Relaxed structures: Ag2GeS3

Films of Ag2GeS3 with (010) faces were cut to different thicknesses. Each has the bulk's composition, and bare surfaces. The in-plane lattice was held at the bulk's, and all atoms relaxed.

The (010) surface of Ag2GeS3 (Cmc21), 3.5 Å film, relaxed in PBEsol (Quantum ESPRESSO):
12
Lattice="11.676 0 0 0 6.4313 0 0 0 14.4421" pbc="T T F"
S 1.845 5.459 6.226
S 9.831 5.459 6.226
Ge 0 0.003 6.776
S 5.838 5.157 6.754
Ag 3.817 0.055 7.189
Ag 7.859 0.055 7.189
Ag 2.021 3.271 7.253
Ag 9.655 3.271 7.253
S 0 1.941 7.688
Ge 5.838 3.218 7.666
S 3.993 2.243 8.216
S 7.683 2.243 8.216

The (010) surface of Ag2GeS3 (Cmc21), 6.9 Å film, relaxed in PBEsol (Quantum ESPRESSO):
24
Lattice="11.676 0 0 0 6.4313 0 0 0 17.8923" pbc="T T F"
S 1.826 5.847 6.71
S 9.85 5.847 6.71
S 5.838 5.27 6.853
Ge 5.838 3.183 7.244
S 4.014 2.001 7.263
S 7.662 2.001 7.263
Ag 2.128 3.536 7.337
Ag 9.548 3.536 7.337
Ge 0 6.303 7.816
S 0 2.281 7.929
Ag 3.797 5.932 8.235
Ag 7.879 5.932 8.235
Ag 3.797 2.716 9.657
Ag 7.879 2.716 9.657
S 0 5.497 9.963
Ge 0 3.087 10.076
Ag 2.128 0.32 10.555
Ag 9.548 0.32 10.555
S 4.014 5.216 10.63
S 7.662 5.216 10.63
Ge 5.838 6.399 10.649
S 5.838 2.054 11.04
S 1.826 2.632 11.182
S 9.85 2.632 11.182

The (010) surface of Ag2GeS3 (Cmc21), 10.4 Å film, relaxed in PBEsol (Quantum ESPRESSO):
36
Lattice="11.676 0 0 0 6.4313 0 0 0 21.3425" pbc="T T F"
S 5.838 5.172 6.434
S 1.789 5.797 6.636
S 9.887 5.797 6.636
Ge 5.838 3.24 7.341
Ag 2.127 3.517 7.341
Ag 9.549 3.517 7.341
S 4.034 2.045 7.582
S 7.642 2.045 7.582
Ge 0 6.238 7.799
S 0 2.223 7.895
Ag 3.933 5.905 7.888
Ag 7.743 5.905 7.888
Ag 4.015 3.21 9.803
Ag 7.661 3.21 9.803
Ge 0 3.023 10.03
S 0 5.373 9.966
S 3.956 5.644 10.348
S 7.72 5.644 10.348
S 1.882 2.428 10.994
S 9.794 2.428 10.994
Ge 5.838 6.239 11.313
S 5.838 2.157 11.377
Ag 1.823 6.425 11.54
Ag 9.853 6.425 11.54
S 5.838 5.438 13.448
Ag 1.905 2.689 13.455
Ag 9.771 2.689 13.455
Ge 5.838 3.023 13.543
S 1.804 5.26 13.76
S 9.872 5.26 13.76
Ge 0 0.025 14.002
Ag 3.711 0.301 14.001
Ag 7.965 0.301 14.001
S 4.049 2.582 14.707
S 7.627 2.582 14.707
S 0 1.957 14.908
